Relaxed structures: Cd3Zn2Te5

In Cd3Zn2Te5, every Cd atom was replaced by Mg, Hg or Pb. Each began in the structure of Cd3Zn2Te5, and the atoms and the lattice relaxed within its symmetry.

Cd3Zn2Te5 (Cm), relaxed in PBEsol (VASP):
{"group": "Cm", "cell": {"a": 14.836, "b": 4.458, "c": 10.95, "beta": 119.4}, "sites": [["Cd", "2a", 0.0011, 0, 0.9942], ["Cd", "2a", 0.1012, 0.5, 0.4005], ["Cd", "2a", 0.1999, 0, 0.8075], ["Te", "2a", 0.0912, 0.5, 0.6498], ["Te", "2a", 0.2116, 0, 0.0712], ["Te", "2a", 0.3065, 0.5, 0.4519], ["Te", "2a", 0.3971, 0, 0.8315], ["Te", "2a", 0.4914, 0.5, 0.2437], ["Zn", "2a", 0.3029, 0.5, 0.2086], ["Zn", "2a", 0.397, 0, 0.5912]]}

Mg3Zn2Te5 (Cm), relaxed in PBEsol (VASP):
{"group": "Cm", "cell": {"a": 14.793, "b": 4.427, "c": 10.913, "beta": 119.39}, "sites": [["Mg", "2a", 0.0007, 0, 0.9948], ["Mg", "2a", 0.1001, 0.5, 0.4005], ["Mg", "2a", 0.2001, 0, 0.8065], ["Te", "2a", 0.0929, 0.5, 0.6502], ["Te", "2a", 0.2098, 0, 0.0683], ["Te", "2a", 0.3052, 0.5, 0.4513], ["Te", "2a", 0.3973, 0, 0.8337], ["Te", "2a", 0.4929, 0.5, 0.2442], ["Zn", "2a", 0.3032, 0.5, 0.2083], ["Zn", "2a", 0.3979, 0, 0.5921]]}

Hg3Zn2Te5 (Cm), relaxed in PBEsol (VASP):
{"group": "Cm", "cell": {"a": 14.84, "b": 4.474, "c": 10.97, "beta": 119.37}, "sites": [["Hg", "2a", 0.3002, 0.5, 0.1918], ["Hg", "2a", 0.3989, 0, 0.5994], ["Hg", "2a", 0.4986, 0.5, 0.0064], ["Te", "2a", 0.0088, 0, 0.7568], ["Te", "2a", 0.1029, 0.5, 0.1691], ["Te", "2a", 0.1933, 0, 0.548], ["Te", "2a", 0.2874, 0.5, 0.9278], ["Te", "2a", 0.4093, 0, 0.3501], ["Zn", "2a", 0.1036, 0.5, 0.4093], ["Zn", "2a", 0.1971, 0, 0.7913]]}

Mg3Zn2Te5 (Cm), held on the lattice of Cd3Zn2Te5, relaxed in PBEsol (VASP):
{"group": "Cm", "cell": {"a": 14.836, "b": 4.458, "c": 10.95, "beta": 119.4}, "sites": [["Mg", "2a", 0.3002, 0.5, 0.1939], ["Mg", "2a", 0.4002, 0, 0.5998], ["Mg", "2a", 0.4994, 0.5, 0.0054], ["Te", "2a", 0.007, 0, 0.7556], ["Te", "2a", 0.1025, 0.5, 0.1661], ["Te", "2a", 0.1946, 0, 0.5484], ["Te", "2a", 0.29, 0.5, 0.9315], ["Te", "2a", 0.4071, 0, 0.3497], ["Zn", "2a", 0.1022, 0.5, 0.4078], ["Zn", "2a", 0.1969, 0, 0.7917]]}
